Relaxed structures: AuSn

In AuSn, one Sn atom in 16 was replaced by Pb or Bi. All runs used one cell of 32 atoms, in which the atoms and the lattice relaxed.

Pb substituting for Sn in AuSn (P63/mmc), 1 in 16, relaxed in r2SCAN (VASP):
{"group": "P-6m2", "cell": {"a": 8.742, "c": 11.202}, "sites": [["Au", "2i", "2/3", "1/3", 0.1246], ["Au", "2i", "2/3", "1/3", 0.374], ["Au", "6n", 0.1646, 0.3292, 0.3757], ["Au", "6n", 0.1728, 0.3457, 0.1265], ["Pb", "1a", 0, 0, 0], ["Sn", "1b", 0, 0, 0.5], ["Sn", "2h", "1/3", "2/3", 0.2597], ["Sn", "3j", 0.5002, 0.0003, 0], ["Sn", "3k", 0.501, 0.0021, 0.5], ["Sn", "6n", 0.3329, 0.1664, 0.2482]]}

Pb substituting for Sn in AuSn (P63/mmc), 1 in 16, relaxed in LDA (VASP):
{"group": "P-6m2", "cell": {"a": 8.618, "c": 11.023}, "sites": [["Au", "2i", "2/3", "1/3", 0.1247], ["Au", "2i", "2/3", "1/3", 0.3742], ["Au", "6n", 0.1648, 0.3297, 0.3756], ["Au", "6n", 0.1722, 0.3444, 0.1263], ["Pb", "1a", 0, 0, 0], ["Sn", "1b", 0, 0, 0.5], ["Sn", "2h", "1/3", "2/3", 0.2584], ["Sn", "3j", 0.5003, 0.0005, 0], ["Sn", "3k", 0.5008, 0.0016, 0.5], ["Sn", "6n", 0.3328, 0.1664, 0.2483]]}

Bi substituting for Sn in AuSn (P63/mmc), 1 in 16, relaxed in r2SCAN (VASP):
{"group": "P-6m2", "cell": {"a": 8.76, "c": 11.205}, "sites": [["Au", "2i", "2/3", "1/3", 0.1246], ["Au", "2i", "2/3", "1/3", 0.3743], ["Au", "6n", 0.1658, 0.3316, 0.3758], ["Au", "6n", 0.1718, 0.3437, 0.1266], ["Bi", "1a", 0, 0, 0], ["Sn", "1b", 0, 0, 0.5], ["Sn", "2h", "1/3", "2/3", 0.2556], ["Sn", "3j", 0, 0.5, 0], ["Sn", "3k", 0.501, 0.0021, 0.5], ["Sn", "6n", 0.3332, 0.1666, 0.2495]]}

Bi substituting for Sn in AuSn (P63/mmc), 1 in 16, relaxed in LDA (VASP):
{"group": "P-6m2", "cell": {"a": 8.637, "c": 11.021}, "sites": [["Au", "2i", "2/3", "1/3", 0.1248], ["Au", "2i", "2/3", "1/3", 0.3744], ["Au", "6n", 0.1658, 0.3316, 0.3757], ["Au", "6n", 0.1717, 0.3434, 0.1265], ["Bi", "1a", 0, 0, 0], ["Sn", "1b", 0, 0, 0.5], ["Sn", "2h", "1/3", "2/3", 0.2557], ["Sn", "3j", 0.5002, 0.0004, 0], ["Sn", "3k", 0.5009, 0.0018, 0.5], ["Sn", "6n", 0.333, 0.1665, 0.2493]]}
